Relaxed structures: Au5In2Sb2

Films of Au5In2Sb2 with (11-20) faces were cut to different thicknesses. Each has the bulk's composition, and bare surfaces. Indices refer to the conventional cell of the ordered crystal (P-3m1). The in-plane lattice was held at the bulk's, and all atoms relaxed.

The (11-20) surface of Au5In2Sb2 (P-3m1), 4.1 Å film, relaxed in r2SCAN:
18
Lattice="14.3398 0 0 0 7.0159 0 0 0 15.049" pbc="T T F"
Au 6.336 1.215 6.074
Au 8.004 5.801 6.074
In 8.684 2.842 6.35
In 5.656 4.174 6.35
Au 10.261 0.466 6.571
Au 4.079 6.55 6.571
Au 0 3.508 7.091
Sb 2.099 1.62 7.212
Sb 12.241 5.396 7.212
Sb 12.241 1.888 7.837
Sb 2.099 5.128 7.837
Au 0 0 7.958
Au 4.079 3.042 8.478
Au 10.261 3.974 8.478
In 5.656 0.666 8.699
In 8.684 6.35 8.699
Au 8.004 2.293 8.975
Au 6.336 4.723 8.975

The (11-20) surface of Au5In2Sb2 (P-3m1), 4.1 Å film, relaxed in PBEsol:
18
Lattice="13.5845 0 0 0 7.0967 0 0 0 15.049" pbc="T T F"
Au 6.103 1.237 6.142
Au 7.482 5.86 6.142
In 8.304 3.002 6.308
In 5.28 4.095 6.308
Au 9.642 0.504 6.493
Au 3.942 6.593 6.493
Au 0 3.548 7.069
Sb 2.072 1.581 7.258
Sb 11.512 5.516 7.258
Sb 11.512 1.968 7.791
Sb 2.072 5.129 7.791
Au 0 0 7.98
Au 3.942 3.044 8.556
Au 9.642 4.052 8.556
In 5.28 0.547 8.741
In 8.304 6.55 8.741
Au 7.482 2.311 8.907
Au 6.103 4.785 8.907

The (11-20) surface of Au5In2Sb2 (P-3m1), 6.1 Å film, relaxed in r2SCAN:
27
Lattice="14.3398 0 0 0 7.0159 0 0 0 17.098" pbc="T T F"
Sb 1.17 0.918 6.279
Sb 13.17 6.098 6.279
Au 0 3.508 6.455
Au 6.325 1.075 6.629
Au 11.296 1.371 6.57
Au 3.043 5.645 6.57
Au 8.015 5.941 6.629
In 4.731 3.357 6.77
In 9.609 3.659 6.77
Au 0 0 8.549
In 9.592 0.163 8.549
Au 2.886 1.861 8.549
Au 7.933 2.349 8.549
Sb 12.593 2.72 8.549
Sb 1.747 4.295 8.549
Au 6.407 4.667 8.549
Au 11.454 5.155 8.549
In 4.748 6.853 8.549
In 4.731 3.357 10.328
In 9.609 3.659 10.328
Au 6.325 1.075 10.469
Au 11.296 1.371 10.528
Au 3.043 5.645 10.528
Au 8.015 5.941 10.469
Au 0 3.508 10.643
Sb 1.17 0.918 10.819
Sb 13.17 6.098 10.819

The (11-20) surface of Au5In2Sb2 (P-3m1), 6.1 Å film, relaxed in PBEsol:
27
Lattice="13.5845 0 0 0 7.0967 0 0 0 17.098" pbc="T T F"
Sb 1.175 0.962 6.309
Sb 12.41 6.135 6.309
Au 5.98 1.084 6.55
Au 10.622 1.316 6.536
Au 0 3.548 6.456
Au 2.963 5.781 6.536
Au 7.604 6.013 6.55
In 4.516 3.423 6.77
In 9.069 3.674 6.77
Au 0 0 8.549
In 9.068 0.099 8.549
Au 2.694 1.99 8.549
Au 7.435 2.331 8.549
Sb 11.957 2.599 8.549
Sb 1.628 4.498 8.549
Au 6.15 4.766 8.549
Au 10.89 5.107 8.549
In 4.517 6.997 8.549
In 4.516 3.423 10.328
In 9.069 3.674 10.328
Au 5.98 1.084 10.548
Au 7.604 6.013 10.548
Au 10.622 1.316 10.562
Au 0 3.548 10.642
Au 2.963 5.781 10.562
Sb 1.175 0.962 10.789
Sb 12.41 6.135 10.789

The (11-20) surface of Au5In2Sb2 (P-3m1), 8.2 Å film, relaxed in PBEsol:
36
Lattice="13.5845 0 0 0 7.0967 0 0 0 19.147" pbc="T T F"
In 9.38 3.249 6.31
In 4.205 3.848 6.31
Sb 1.839 1.606 6.655
Sb 11.746 5.491 6.655
Au 0 3.548 6.94
Au 11.07 1.087 7.036
Au 2.515 6.01 7.036
In 8.427 0.359 7.329
Au 6.25 2.203 7.3
Au 7.335 4.894 7.3
In 5.158 6.738 7.329
Au 0 0 8.055
Au 3.63 2.228 8.708
Au 9.954 4.869 8.708
Sb 11.792 2.871 9.024
Sb 1.792 4.225 9.024
Au 8.041 2.838 9.275
Au 5.543 4.258 9.275
Au 5.543 0.71 9.872
Au 8.041 6.387 9.872
Sb 1.792 0.677 10.123
Sb 11.792 6.42 10.123
Au 9.954 1.321 10.439
Au 3.63 5.776 10.439
Au 0 3.548 11.092
Au 7.335 1.345 11.847
In 5.158 3.189 11.818
In 8.427 3.907 11.818
Au 6.25 5.751 11.847
Au 2.515 2.461 12.111
Au 11.07 4.636 12.111
Au 0 0 12.207
Sb 11.746 1.943 12.492
Sb 1.839 5.154 12.492
In 4.205 0.3 12.837
In 9.38 6.797 12.837
